Relaxed structures: AlNi

In AlNi, one Al atom in 16 was replaced by Zn, Ga or Ge. All runs used one cell of 32 atoms, in which the atoms and the lattice relaxed.

Zn substituting for Al in AlNi (Pm-3m), 1 in 16, relaxed in r2SCAN (VASP):
{"group": "Fm-3m", "cell": {"a": 11.447}, "sites": [["Al", "4b", 0, 0, 0.5], ["Al", "8c", 0.25, 0.25, 0.25], ["Al", "24d", 0, 0.25, 0.25], ["Al", "24e", 0, 0, 0.2492], ["Ni", "32f", 0.1249, 0.1249, 0.3751], ["Ni", "32f", 0.1261, 0.1261, 0.1261], ["Zn", "4a", 0, 0, 0]]}

Ga substituting for Al in AlNi (Pm-3m), 1 in 16, relaxed in r2SCAN (VASP):
{"group": "Fm-3m", "cell": {"a": 11.451}, "sites": [["Al", "4b", 0, 0, 0.5], ["Al", "8c", 0.25, 0.25, 0.25], ["Al", "24d", 0, 0.25, 0.25], ["Al", "24e", 0, 0, 0.2507], ["Ga", "4a", 0, 0, 0], ["Ni", "32f", 0.125, 0.125, 0.375], ["Ni", "32f", 0.1252, 0.1252, 0.1252]]}

Ge substituting for Al in AlNi (Pm-3m), 1 in 16, relaxed in r2SCAN (VASP):
{"group": "Fm-3m", "cell": {"a": 11.452}, "sites": [["Al", "4b", 0, 0, 0.5], ["Al", "8c", 0.25, 0.25, 0.25], ["Al", "24d", 0, 0.25, 0.25], ["Al", "24e", 0, 0, 0.2524], ["Ge", "4a", 0, 0, 0], ["Ni", "32f", 0.1241, 0.1241, 0.1241], ["Ni", "32f", 0.1252, 0.1252, 0.3748]]}
